Relaxed structures: Ti2TaFe

Films of Ti2TaFe with (110) faces were cut to different thicknesses. Each has the bulk's composition, and bare surfaces. Indices refer to the conventional cell of the ordered crystal (P4/mmm). The in-plane lattice was held at the bulk's, and all atoms relaxed.

The (110) surface of Ti2TaFe (P4/mmm), 6.3 Å film, relaxed in r2SCAN:
12
Lattice="6.8568 0 0 0 4.2019 0 0 0 17.1841" pbc="T T F"
Ti 2.044 2.101 6.478
Ti 4.812 2.101 6.478
Ta 0 0 6.736
Fe 3.428 0 6.67
Ti 2.018 0 8.592
Ti 4.839 0 8.592
Ta 0 2.101 8.592
Fe 3.428 2.101 8.592
Ta 0 0 10.448
Fe 3.428 0 10.515
Ti 2.044 2.101 10.706
Ti 4.812 2.101 10.706

The (110) surface of Ti2TaFe (P4/mmm), 6.3 Å film, relaxed in PBEsol:
12
Lattice="6.7348 0 0 0 4.184 0 0 0 17.1841" pbc="T T F"
Ti 1.987 2.092 6.489
Ti 4.748 2.092 6.489
Ta 0 0 6.717
Fe 3.367 0 6.68
Ti 1.968 0 8.592
Ti 4.767 0 8.592
Ta 0 2.092 8.592
Fe 3.367 2.092 8.592
Ta 0 0 10.467
Fe 3.367 0 10.504
Ti 1.987 2.092 10.696
Ti 4.748 2.092 10.696

The (110) surface of Ti2TaFe (P4/mmm), 6.3 Å film, relaxed in r2SCAN+rVV10:
12
Lattice="6.8364 0 0 0 4.1914 0 0 0 17.1841" pbc="T T F"
Ti 2.034 2.096 6.477
Ti 4.803 2.096 6.477
Ta 0 0 6.733
Fe 3.418 0 6.671
Ti 2.011 0 8.592
Ti 4.825 0 8.592
Ta 0 2.096 8.592
Fe 3.418 2.096 8.592
Ta 0 0 10.451
Fe 3.418 0 10.513
Ti 2.034 2.096 10.707
Ti 4.803 2.096 10.707

The (110) surface of Ti2TaFe (P4/mmm), 8.4 Å film, relaxed in r2SCAN:
16
Lattice="6.8568 0 0 0 4.2019 0 0 0 19.2762" pbc="T T F"
Ti 2.05 2.101 6.489
Ti 4.806 2.101 6.489
Ta 0 0 6.68
Fe 3.428 0 6.677
Fe 3.428 2.101 8.542
Ti 1.98 0 8.574
Ti 4.877 0 8.574
Ta 0 2.101 8.578
Ta 0 0 10.698
Fe 3.428 0 10.734
Ti 1.98 2.101 10.702
Ti 4.877 2.101 10.702
Ta 0 2.101 12.597
Fe 3.428 2.101 12.6
Ti 2.05 0 12.788
Ti 4.806 0 12.788

The (110) surface of Ti2TaFe (P4/mmm), 8.4 Å film, relaxed in PBEsol:
16
Lattice="6.7348 0 0 0 4.184 0 0 0 19.2762" pbc="T T F"
Ti 1.998 2.092 6.494
Ti 4.737 2.092 6.494
Ta 0 0 6.649
Fe 3.367 0 6.694
Ta 0 2.092 8.534
Fe 3.367 2.092 8.546
Ti 1.914 0 8.58
Ti 4.821 0 8.58
Ta 0 0 10.742
Fe 3.367 0 10.73
Ti 1.914 2.092 10.696
Ti 4.821 2.092 10.696
Ta 0 2.092 12.628
Fe 3.367 2.092 12.583
Ti 1.998 0 12.782
Ti 4.737 0 12.782

The (110) surface of Ti2TaFe (P4/mmm), 8.4 Å film, relaxed in r2SCAN+rVV10:
16
Lattice="6.8364 0 0 0 4.1914 0 0 0 19.2762" pbc="T T F"
Ti 2.04 2.096 6.487
Ti 4.796 2.096 6.487
Ta 0 0 6.675
Fe 3.418 0 6.682
Fe 3.418 2.096 8.548
Ti 1.97 0 8.577
Ti 4.866 0 8.577
Ta 0 2.096 8.574
Ta 0 0 10.702
Fe 3.418 0 10.728
Ti 1.97 2.096 10.699
Ti 4.866 2.096 10.699
Ta 0 2.096 12.601
Fe 3.418 2.096 12.594
Ti 2.04 0 12.789
Ti 4.796 0 12.789

The (110) surface of Ti2TaFe (P4/mmm), 10.5 Å film, relaxed in r2SCAN:
20
Lattice="6.8568 0 0 0 4.2019 0 0 0 21.3683" pbc="T T F"
Ti 2.053 2.101 6.464
Ti 4.803 2.101 6.464
Ta 0 0 6.675
Fe 3.428 0 6.686
Ta 0 2.101 8.534
Ti 1.989 0 8.579
Ti 4.868 0 8.579
Fe 3.428 2.101 8.561
Ta 0 0 10.684
Fe 3.428 0 10.684
Ti 1.959 2.101 10.684
Ti 4.898 2.101 10.684
Ti 1.989 0 12.789
Ti 4.868 0 12.789
Ta 0 2.101 12.835
Fe 3.428 2.101 12.807
Ta 0 0 14.693
Fe 3.428 0 14.682
Ti 2.053 2.101 14.904
Ti 4.803 2.101 14.904

The (110) surface of Ti2TaFe (P4/mmm), 10.5 Å film, relaxed in PBEsol:
20
Lattice="6.7348 0 0 0 4.184 0 0 0 21.3683" pbc="T T F"
Ti 1.994 2.092 6.489
Ti 4.741 2.092 6.489
Ta 0 0 6.676
Fe 3.367 0 6.704
Ta 0 2.092 8.543
Ti 1.941 0 8.593
Ti 4.793 0 8.593
Fe 3.367 2.092 8.561
Ta 0 0 10.684
Fe 3.367 0 10.684
Ti 1.917 2.092 10.684
Ti 4.818 2.092 10.684
Ti 1.941 0 12.776
Ti 4.793 0 12.776
Ta 0 2.092 12.825
Fe 3.367 2.092 12.807
Ta 0 0 14.692
Fe 3.367 0 14.664
Ti 1.994 2.092 14.879
Ti 4.741 2.092 14.879

The (110) surface of Ti2TaFe (P4/mmm), 10.5 Å film, relaxed in r2SCAN+rVV10:
20
Lattice="6.8364 0 0 0 4.1914 0 0 0 21.3683" pbc="T T F"
Ti 2.042 2.096 6.466
Ti 4.794 2.096 6.466
Ta 0 0 6.679
Fe 3.418 0 6.692
Ta 0 2.096 8.539
Ti 1.982 0 8.584
Ti 4.854 0 8.584
Fe 3.418 2.096 8.567
Ta 0 0 10.684
Fe 3.418 0 10.684
Ti 1.952 2.096 10.684
Ti 4.884 2.096 10.684
Ti 1.982 0 12.784
Ti 4.854 0 12.784
Ta 0 2.096 12.829
Fe 3.418 2.096 12.801
Ta 0 0 14.689
Fe 3.418 0 14.676
Ti 2.042 2.096 14.902
Ti 4.794 2.096 14.902

The (110) surface of Ti2TaFe (P4/mmm), 12.6 Å film, relaxed in r2SCAN:
24
Lattice="6.8568 0 0 0 4.2019 0 0 0 23.4604" pbc="T T F"
Ti 2.058 2.101 6.458
Ti 4.799 2.101 6.458
Ta 0 0 6.675
Fe 3.428 0 6.677
Ta 0 2.101 8.523
Ti 1.993 0 8.565
Ti 4.864 0 8.565
Fe 3.428 2.101 8.55
Ta 0 0 10.65
Fe 3.428 0 10.702
Ti 1.967 2.101 10.688
Ti 4.89 2.101 10.688
Ti 1.967 0 12.773
Ti 4.89 0 12.773
Ta 0 2.101 12.81
Fe 3.428 2.101 12.759
Ta 0 0 14.937
Fe 3.428 0 14.91
Ti 1.993 2.101 14.895
Ti 4.864 2.101 14.895
Ta 0 2.101 16.785
Fe 3.428 2.101 16.784
Ti 2.058 0 17.002
Ti 4.799 0 17.002

The (110) surface of Ti2TaFe (P4/mmm), 12.6 Å film, relaxed in PBEsol:
24
Lattice="6.7348 0 0 0 4.184 0 0 0 23.4604" pbc="T T F"
Ti 1.999 2.092 6.484
Ti 4.736 2.092 6.484
Ta 0 0 6.68
Fe 3.367 0 6.698
Ta 0 2.092 8.535
Ti 1.942 0 8.583
Ti 4.793 0 8.583
Fe 3.367 2.092 8.555
Ta 0 0 10.673
Fe 3.367 0 10.707
Ti 1.924 2.092 10.695
Ti 4.811 2.092 10.695
Ti 1.924 0 12.765
Ti 4.811 0 12.765
Ta 0 2.092 12.787
Fe 3.367 2.092 12.754
Ta 0 0 14.926
Fe 3.367 0 14.905
Ti 1.942 2.092 14.877
Ti 4.793 2.092 14.877
Ta 0 2.092 16.781
Fe 3.367 2.092 16.762
Ti 1.999 0 16.976
Ti 4.736 0 16.976

The (110) surface of Ti2TaFe (P4/mmm), 12.6 Å film, relaxed in r2SCAN+rVV10:
24
Lattice="6.8364 0 0 0 4.1914 0 0 0 23.4604" pbc="T T F"
Ti 2.045 2.096 6.464
Ti 4.792 2.096 6.464
Ta 0 0 6.684
Fe 3.418 0 6.687
Ta 0 2.096 8.535
Ti 1.986 0 8.575
Ti 4.851 0 8.575
Fe 3.418 2.096 8.56
Ta 0 0 10.653
Fe 3.418 0 10.703
Ti 1.959 2.096 10.691
Ti 4.877 2.096 10.691
Ti 1.959 0 12.77
Ti 4.877 0 12.77
Ta 0 2.096 12.807
Fe 3.418 2.096 12.757
Ta 0 0 14.925
Fe 3.418 0 14.9
Ti 1.986 2.096 14.886
Ti 4.851 2.096 14.886
Ta 0 2.096 16.776
Fe 3.418 2.096 16.773
Ti 2.045 0 16.996
Ti 4.792 0 16.996
